Relaxed structures: Nb2C

In Nb2C, one Nb atom in 16 was replaced by Cr, Mo or Ta. All runs used one cell of 24 atoms, in which the atoms and the lattice relaxed.

Nb2C (Pbcn), relaxed in r2SCAN:
{"group": "Pbcn", "cell": {"a": 4.959, "b": 6.259, "c": 5.428}, "sites": [["C", "4c", 0, 0.3778, 0.25], ["Nb", "8d", 0.2464, 0.121, 0.0773]]}

Nb2C (Pbcn), relaxed in PBEsol:
{"group": "Pbcn", "cell": {"a": 4.936, "b": 6.196, "c": 5.393}, "sites": [["C", "4c", 0, 0.3764, 0.25], ["Nb", "8d", 0.2478, 0.1216, 0.0781]]}

Nb2C (Pbcn), relaxed in HSE06:
{"group": "Pbcn", "cell": {"a": 4.936, "b": 6.219, "c": 5.397}, "sites": [["C", "4c", 0, 0.3777, 0.25], ["Nb", "8d", 0.2466, 0.1209, 0.0772]]}

Nb2C (Pbcn), relaxed in HISS:
{"group": "Pbcn", "cell": {"a": 4.919, "b": 6.221, "c": 5.376}, "sites": [["C", "4c", 0, 0.379, 0.25], ["Nb", "8d", 0.2457, 0.1206, 0.0769]]}

Cr substituting for Nb in Nb2C (Pbcn), 1 in 16, relaxed in r2SCAN:
24
Lattice="-4.9452 -0.018 -5.4087 4.9066 0.0326 -5.3734 4.8939 -6.1998 0.0261" pbc="T T T"
Nb 3.656 -3.862 -8.495
Nb -1.216 -0.724 -8.492
Nb 1.209 -2.327 -7.669
Cr 6.134 -5.453 -7.65
C 4.947 -3.936 -6.761
C 2.379 -0.681 -6.758
C -0.043 -3.852 -6.733
C -2.495 -0.763 -6.737
Nb 3.672 -5.441 -5.769
Nb 8.578 -5.413 -5.792
Nb -1.295 -2.353 -5.79
Nb 3.645 -2.336 -5.819
Nb 1.212 -3.851 -4.961
Nb 6.143 -3.838 -4.961
Nb -3.746 -0.745 -4.966
Nb 1.171 -0.728 -4.99
C 7.344 -5.434 -4.014
C -0.016 -2.342 -4.026
C 4.898 -2.32 -4.036
C 2.361 -5.43 -3.95
Nb 3.63 -3.831 -3.089
Nb -1.248 -0.744 -3.11
Nb 1.241 -2.381 -2.255
Nb 6.101 -5.441 -2.249

Cr substituting for Nb in Nb2C (Pbcn), 1 in 16, relaxed in PBEsol:
24
Lattice="-4.9207 -0.0176 -5.375 4.8816 0.0358 -5.3392 4.8672 -6.1372 0.0285" pbc="T T T"
Nb 3.644 -3.828 -8.446
Nb -1.22 -0.721 -8.442
Cr 6.11 -5.384 -7.593
Nb 1.194 -2.294 -7.618
C 4.92 -3.902 -6.718
C -0.044 -3.817 -6.688
C -2.486 -0.762 -6.693
C 2.367 -0.681 -6.713
Nb 8.527 -5.352 -5.759
Nb -1.285 -2.325 -5.753
Nb 3.633 -2.307 -5.79
Nb 3.645 -5.383 -5.732
Nb 1.169 -0.72 -4.951
Nb 1.2 -3.814 -4.926
Nb 6.106 -3.801 -4.927
Nb -3.724 -0.74 -4.926
C 7.306 -5.368 -3.986
C -0.018 -2.308 -4
C 4.87 -2.289 -4.012
C 2.351 -5.367 -3.926
Nb 3.616 -3.794 -3.07
Nb -1.248 -0.741 -3.093
Nb 6.075 -5.38 -2.228
Nb 1.228 -2.351 -2.238

Cr substituting for Nb in Nb2C (Pbcn), 1 in 16, relaxed in HSE06:
24
Lattice="-4.914 -0.0218 -5.3721 4.8816 0.0211 -5.3424 4.8707 -6.1703 0.0145" pbc="T T T"
Nb 3.643 -3.853 -8.446
Nb -1.19 -0.716 -8.433
Cr 6.104 -5.45 -7.621
Nb 1.213 -2.339 -7.624
C 4.926 -3.926 -6.724
C -0.037 -3.845 -6.698
C -2.473 -0.766 -6.698
C 2.366 -0.685 -6.725
Nb 8.533 -5.399 -5.768
Nb -1.28 -2.348 -5.758
Nb 3.629 -2.332 -5.785
Nb 3.654 -5.419 -5.736
Nb 1.168 -0.73 -4.967
Nb 1.206 -3.841 -4.931
Nb 6.112 -3.828 -4.934
Nb -3.718 -0.751 -4.947
C 7.31 -5.417 -4
C -0.013 -2.333 -4.005
C 4.875 -2.312 -4.014
C 2.346 -5.412 -3.925
Nb 3.612 -3.812 -3.075
Nb -1.234 -0.742 -3.091
Nb 6.07 -5.424 -2.249
Nb 1.238 -2.375 -2.247

Cr substituting for Nb in Nb2C (Pbcn), 1 in 16, relaxed in HISS:
24
Lattice="-4.8972 -0.0232 -5.3496 4.8695 0.0119 -5.3241 4.8613 -6.1746 0.0062" pbc="T T T"
Nb 3.636 -3.86 -8.413
Nb -1.175 -0.713 -8.395
Cr 6.083 -5.465 -7.6
Nb 1.224 -2.361 -7.595
C 4.92 -3.925 -6.701
C -0.032 -3.849 -6.677
C -2.46 -0.764 -6.676
C 2.36 -0.684 -6.706
Nb 8.519 -5.414 -5.752
Nb 3.617 -2.341 -5.758
Nb 3.655 -5.428 -5.722
Nb -1.274 -2.356 -5.739
Nb 1.162 -0.736 -4.961
Nb 1.208 -3.851 -4.912
Nb 6.103 -3.834 -4.917
Nb -3.703 -0.754 -4.941
C 7.294 -5.436 -3.993
C -0.011 -2.345 -3.994
C 4.87 -2.32 -3.999
C 2.342 -5.426 -3.912
Nb 3.602 -3.815 -3.069
Nb -1.225 -0.741 -3.077
Nb 6.051 -5.435 -2.255
Nb 1.24 -2.377 -2.247

Mo substituting for Nb in Nb2C (Pbcn), 1 in 16, relaxed in r2SCAN:
24
Lattice="-4.9464 -0.0067 -5.4141 4.9323 0.0114 -5.4011 4.9279 -6.2451 0.0092" pbc="T T T"
Nb 3.678 -3.879 -8.534
Nb -1.197 -0.733 -8.522
Mo 6.144 -5.494 -7.682
Nb 1.239 -2.363 -7.694
C -0.016 -3.884 -6.756
C 4.945 -3.913 -6.769
C -2.479 -0.764 -6.76
C 2.442 -0.742 -6.77
Nb 3.708 -5.488 -5.808
Nb 8.637 -5.474 -5.825
Nb -1.273 -2.369 -5.82
Nb 3.674 -2.367 -5.833
Nb 1.235 -3.88 -4.98
Nb 6.185 -3.876 -4.984
Nb -3.738 -0.753 -4.985
Nb 1.196 -0.746 -4.999
C 4.927 -2.351 -4.055
C 2.435 -5.48 -4.021
C 7.395 -5.483 -4.046
C -0.006 -2.356 -4.048
Nb 3.664 -3.867 -3.11
Nb -1.224 -0.75 -3.121
Nb 6.142 -5.489 -2.277
Nb 1.254 -2.381 -2.275

Mo substituting for Nb in Nb2C (Pbcn), 1 in 16, relaxed in PBEsol:
24
Lattice="-4.9214 -0.0072 -5.3799 4.9073 0.0122 -5.367 4.902 -6.1833 0.0094" pbc="T T T"
Nb 3.665 -3.846 -8.484
Nb -1.198 -0.73 -8.471
Mo 6.12 -5.434 -7.629
Nb 1.225 -2.335 -7.642
C -0.016 -3.854 -6.713
C 4.919 -3.882 -6.726
C -2.468 -0.766 -6.717
C 2.429 -0.744 -6.726
Nb 3.682 -5.43 -5.774
Nb 8.586 -5.415 -5.793
Nb -1.261 -2.342 -5.785
Nb 3.662 -2.338 -5.801
Nb 1.196 -0.741 -4.962
Nb 1.223 -3.845 -4.945
Nb 6.146 -3.841 -4.95
Nb -3.713 -0.751 -4.949
C 2.422 -5.417 -3.996
C 7.357 -5.419 -4.02
C -0.006 -2.325 -4.023
C 4.902 -2.321 -4.03
Nb 3.65 -3.831 -3.093
Nb -1.225 -0.748 -3.105
Nb 6.116 -5.43 -2.258
Nb 1.241 -2.353 -2.258

Mo substituting for Nb in Nb2C (Pbcn), 1 in 16, relaxed in HSE06:
24
Lattice="-4.9205 -0.0068 -5.3803 4.9064 0.0103 -5.3674 4.9026 -6.2093 0.0085" pbc="T T T"
Nb 3.661 -3.857 -8.482
Nb -1.191 -0.727 -8.469
Mo 6.113 -5.466 -7.635
Nb 1.233 -2.353 -7.646
C -0.015 -3.864 -6.714
C 4.919 -3.893 -6.727
C -2.466 -0.761 -6.717
C 2.429 -0.74 -6.729
Nb 3.687 -5.458 -5.771
Nb 8.59 -5.446 -5.79
Nb -1.265 -2.357 -5.784
Nb 3.656 -2.355 -5.797
Nb 6.151 -3.853 -4.953
Nb -3.717 -0.747 -4.955
Nb 1.191 -0.741 -4.969
Nb 1.228 -3.856 -4.949
C 7.357 -5.451 -4.022
C 2.423 -5.449 -3.995
C -0.006 -2.342 -4.023
C 4.901 -2.337 -4.029
Nb 3.646 -3.844 -3.089
Nb -1.218 -0.745 -3.102
Nb 6.111 -5.459 -2.264
Nb 1.246 -2.369 -2.26

Mo substituting for Nb in Nb2C (Pbcn), 1 in 16, relaxed in HISS:
24
Lattice="-4.906 -0.0061 -5.3595 4.8924 0.0086 -5.3471 4.89 -6.2079 0.0076" pbc="T T T"
Nb 3.646 -3.853 -8.446
Nb -1.18 -0.724 -8.433
Mo 6.088 -5.471 -7.613
Nb 1.236 -2.356 -7.619
C -0.014 -3.857 -6.689
C 4.906 -3.885 -6.701
C -2.457 -0.753 -6.692
C 2.422 -0.733 -6.705
Nb 8.571 -5.448 -5.765
Nb -1.264 -2.359 -5.76
Nb 3.641 -2.357 -5.771
Nb 3.681 -5.458 -5.747
Nb 1.184 -0.74 -4.954
Nb 1.229 -3.853 -4.933
Nb 6.139 -3.851 -4.937
Nb -3.71 -0.745 -4.94
C 2.416 -5.455 -3.979
C 7.338 -5.458 -4.007
C -0.005 -2.349 -4.009
C 4.888 -2.343 -4.013
Nb 3.633 -3.843 -3.075
Nb -1.208 -0.742 -3.088
Nb 6.09 -5.461 -2.259
Nb 1.248 -2.371 -2.255

Ta substituting for Nb in Nb2C (Pbcn), 1 in 16, relaxed in r2SCAN:
24
Lattice="-4.959 -0.0039 -5.4279 4.9533 0.0029 -5.4227 4.9519 -6.2552 0.002" pbc="T T T"
Nb 3.696 -3.888 -8.556
Nb -1.219 -0.756 -8.557
Ta 6.168 -5.498 -7.714
Nb 1.25 -2.37 -7.722
C -0.006 -3.892 -6.782
C 4.955 -3.895 -6.781
C -2.481 -0.766 -6.783
C 2.467 -0.759 -6.783
Nb 3.729 -5.501 -5.84
Nb 8.682 -5.494 -5.845
Nb -1.263 -2.373 -5.843
Nb 3.694 -2.37 -5.847
Nb 1.252 -3.885 -5.005
Nb 6.21 -3.884 -5.005
Nb -3.741 -0.76 -5.005
Nb 1.217 -0.755 -5.005
C 2.466 -5.493 -4.062
C 7.43 -5.491 -4.064
C -0.003 -2.364 -4.07
C 4.95 -2.367 -4.07
Nb 3.691 -3.883 -3.129
Nb -1.221 -0.76 -3.134
Nb 6.172 -5.497 -2.289
Nb 1.258 -2.373 -2.294

Ta substituting for Nb in Nb2C (Pbcn), 1 in 16, relaxed in PBEsol:
24
Lattice="-4.934 -0.0028 -5.3931 4.9298 0.0018 -5.3892 4.929 -6.1945 0.0013" pbc="T T T"
Nb 3.685 -3.853 -8.506
Nb -1.219 -0.752 -8.507
Ta 6.145 -5.441 -7.663
Nb 1.239 -2.343 -7.669
C -0.004 -3.863 -6.74
C 4.931 -3.864 -6.738
C -2.468 -0.767 -6.74
C 2.458 -0.763 -6.74
Nb 3.707 -5.443 -5.808
Nb 8.635 -5.438 -5.812
Nb -1.249 -2.346 -5.81
Nb 3.683 -2.343 -5.813
Nb 1.24 -3.851 -4.97
Nb 6.175 -3.851 -4.97
Nb -3.715 -0.756 -4.971
Nb 1.218 -0.752 -4.969
C 2.458 -5.431 -4.039
C 7.395 -5.429 -4.039
C -0.002 -2.332 -4.044
C 4.927 -2.335 -4.044
Nb 3.681 -3.85 -3.114
Nb -1.221 -0.756 -3.117
Nb 6.15 -5.441 -2.272
Nb 1.246 -2.346 -2.276

Ta substituting for Nb in Nb2C (Pbcn), 1 in 16, relaxed in HSE06:
24
Lattice="-4.9357 -0.0023 -5.3972 4.9317 0.0019 -5.3935 4.931 -6.2185 0.0017" pbc="T T T"
Nb 3.681 -3.863 -8.509
Nb -1.216 -0.751 -8.51
Ta 6.143 -5.465 -7.672
Nb 1.245 -2.357 -7.678
C -0.004 -3.869 -6.744
C 4.932 -3.869 -6.743
C -2.469 -0.761 -6.745
C 2.46 -0.759 -6.745
Nb 3.713 -5.469 -5.809
Nb 8.645 -5.464 -5.813
Nb -1.254 -2.359 -5.811
Nb 3.68 -2.357 -5.813
Nb 1.247 -3.861 -4.978
Nb 6.182 -3.861 -4.978
Nb -3.721 -0.754 -4.977
Nb 1.214 -0.75 -4.977
C 2.46 -5.46 -4.043
C 7.398 -5.458 -4.043
C 4.93 -2.352 -4.048
C -0.002 -2.349 -4.047
Nb 3.678 -3.86 -3.113
Nb -1.216 -0.754 -3.116
Nb 6.147 -5.466 -2.277
Nb 1.251 -2.358 -2.282

Ta substituting for Nb in Nb2C (Pbcn), 1 in 16, relaxed in HISS:
24
Lattice="-4.9197 -0.0021 -5.3753 4.9152 0.0026 -5.3712 4.9145 -6.2203 0.0023" pbc="T T T"
Nb 3.664 -3.862 -8.473
Nb -1.208 -0.75 -8.473
Ta 6.118 -5.468 -7.641
Nb 1.245 -2.358 -7.649
C -0.004 -3.862 -6.716
C 4.915 -3.862 -6.715
C -2.461 -0.753 -6.717
C 2.452 -0.751 -6.717
Nb 3.705 -5.472 -5.783
Nb 8.62 -5.467 -5.787
Nb -1.255 -2.361 -5.785
Nb 3.663 -2.36 -5.788
Nb 1.247 -3.859 -4.959
Nb 6.166 -3.859 -4.959
Nb -3.714 -0.751 -4.958
Nb 1.205 -0.748 -4.958
C 2.452 -5.469 -4.026
C 7.374 -5.467 -4.025
C -0.002 -2.357 -4.03
C 4.913 -2.361 -4.031
Nb 3.661 -3.858 -3.098
Nb -1.208 -0.752 -3.102
Nb 6.122 -5.469 -2.269
Nb 1.251 -2.361 -2.274
